Relaxed structures: CaCoGe

The crystal structure of CaCoGe at 6 GPa was changed from P4/nmm to C2/m or Pnma. The composition was held, and the atoms and the lattice relaxed at 6 GPa within each structure's symmetry.

CaCoGe (P4/nmm), at 6 GPa, relaxed in r2SCAN+rVV10 (our DFT code):
{"group": "P4/nmm", "origin": 2, "cell": {"a": 3.954, "c": 6.575}, "sites": [["Ca", "2c", 0.25, 0.25, 0.6729], ["Co", "2a", 0.25, 0.75, 0], ["Ge", "2c", 0.25, 0.25, 0.192]]}

CaCoGe (P4/nmm), at 6 GPa, relaxed in rMS-RPBEl (VASP):
{"group": "P4/nmm", "origin": 2, "cell": {"a": 3.971, "c": 6.711}, "sites": [["Ca", "2c", 0.25, 0.25, 0.6724], ["Co", "2a", 0.25, 0.75, 0], ["Ge", "2c", 0.25, 0.25, 0.1879]]}

CaCoGe (P4/nmm), at 6 GPa, relaxed in HISS (our DFT code):
{"group": "P4/nmm", "origin": 2, "cell": {"a": 3.993, "c": 6.504}, "sites": [["Ca", "2c", 0.25, 0.25, 0.6769], ["Co", "2a", 0.25, 0.75, 0], ["Ge", "2c", 0.25, 0.25, 0.1835]]}

CaCoGe (P4/nmm), at 6 GPa, relaxed in AM05 (SIESTA):
{"group": "P4/nmm", "origin": 2, "cell": {"a": 3.937, "c": 6.591}, "sites": [["Ca", "2c", 0.25, 0.25, 0.6723], ["Co", "2a", 0.25, 0.75, 0], ["Ge", "2c", 0.25, 0.25, 0.1949]]}

CaCoGe (C2/m), at 6 GPa, relaxed in r2SCAN (our DFT code):
{"group": "C2/m", "cell": {"a": 10.85, "b": 4.011, "c": 5.082, "beta": 101.86}, "sites": [["Ca", "4i", 0.1135, 0, 0.3234], ["Co", "4i", 0.203, 0, 0.884], ["Ge", "4i", 0.104, 0.5, 0.8235]]}

CaCoGe (C2/m), at 6 GPa, relaxed in PBEsol (our DFT code):
{"group": "C2/m", "cell": {"a": 10.729, "b": 3.977, "c": 5.013, "beta": 101.56}, "sites": [["Ca", "4i", 0.1156, 0, 0.3279], ["Co", "4i", 0.204, 0, 0.8854], ["Ge", "4i", 0.0981, 0.5, 0.8266]]}

CaCoGe (C2/m), at 6 GPa, relaxed in HSE06 (our DFT code):
{"group": "C2/m", "cell": {"a": 10.584, "b": 4.117, "c": 5.064, "beta": 101.38}, "sites": [["Ca", "4i", 0.1149, 0, 0.3218], ["Co", "4i", 0.1961, 0, 0.8736], ["Ge", "4i", 0.109, 0.5, 0.8343]]}

CaCoGe (C2/m), at 6 GPa, relaxed in AM05 (SIESTA):
{"group": "C2/m", "cell": {"a": 10.721, "b": 3.984, "c": 5.009, "beta": 101.36}, "sites": [["Ca", "4i", 0.1162, 0, 0.327], ["Co", "4i", 0.2047, 0, 0.8846], ["Ge", "4i", 0.0971, 0.5, 0.8236]]}

CaCoGe (Pnma), at 6 GPa, relaxed in r2SCAN (our DFT code):
{"group": "Pnma", "cell": {"a": 7.032, "b": 4.212, "c": 6.603}, "sites": [["Ca", "4c", 0.0137, 0.25, 0.1777], ["Co", "4c", 0.1398, 0.75, 0.4306], ["Ge", "4c", 0.191, 0.25, 0.6109]]}

CaCoGe (Pnma), at 6 GPa, relaxed in PBEsol (our DFT code):
{"group": "Pnma", "cell": {"a": 6.987, "b": 4.184, "c": 6.543}, "sites": [["Ca", "4c", 0.0136, 0.25, 0.1769], ["Co", "4c", 0.1407, 0.75, 0.4311], ["Ge", "4c", 0.1912, 0.25, 0.6115]]}

CaCoGe (Pnma), at 6 GPa, relaxed in r2SCAN+rVV10 (our DFT code):
{"group": "Pnma", "cell": {"a": 7.02, "b": 4.2, "c": 6.564}, "sites": [["Ca", "4c", 0.0138, 0.25, 0.1767], ["Co", "4c", 0.1398, 0.75, 0.4307], ["Ge", "4c", 0.191, 0.25, 0.6114]]}

CaCoGe (Pnma), at 6 GPa, relaxed in rMS-RPBEl (VASP):
{"group": "Pnma", "cell": {"a": 7.063, "b": 4.235, "c": 6.649}, "sites": [["Ca", "4c", 0.0137, 0.25, 0.177], ["Co", "4c", 0.1408, 0.75, 0.4301], ["Ge", "4c", 0.1896, 0.25, 0.6102]]}

CaCoGe (Pnma), at 6 GPa, relaxed in HISS (our DFT code):
{"group": "Pnma", "cell": {"a": 7.025, "b": 4.245, "c": 6.43}, "sites": [["Ca", "4c", 0.0195, 0.25, 0.1759], ["Co", "4c", 0.1341, 0.75, 0.4311], ["Ge", "4c", 0.1883, 0.25, 0.6111]]}

CaCoGe (Pnma), at 6 GPa, relaxed in HSE06 (our DFT code):
{"group": "Pnma", "cell": {"a": 7.039, "b": 4.245, "c": 6.497}, "sites": [["Ca", "4c", 0.0176, 0.25, 0.1766], ["Co", "4c", 0.1361, 0.75, 0.4305], ["Ge", "4c", 0.189, 0.25, 0.6114]]}

CaCoGe (Pnma), at 6 GPa, relaxed in AM05 (SIESTA):
{"group": "Pnma", "cell": {"a": 6.989, "b": 4.183, "c": 6.577}, "sites": [["Ca", "4c", 0.0124, 0.25, 0.1773], ["Co", "4c", 0.1408, 0.75, 0.4322], ["Ge", "4c", 0.1925, 0.25, 0.6115]]}
